Relaxed structures: Te

In pure Te, a fraction x of the Te atoms was replaced by Se. Every composition used one cell of 8 atoms, and the atoms and the lattice relaxed.

Te3Se (Im-3m), relaxed in PBEsol (VASP):
{"group": "Im-3m", "cell": {"a": 6.132}, "sites": [["Se", "2a", 0, 0, 0], ["Te", "6b", 0, 0, 0.5]]}

TeSe3 (Im-3m), relaxed in PBEsol (VASP):
{"group": "Im-3m", "cell": {"a": 5.765}, "sites": [["Se", "6b", 0, 0, 0.5], ["Te", "2a", 0, 0, 0]]}
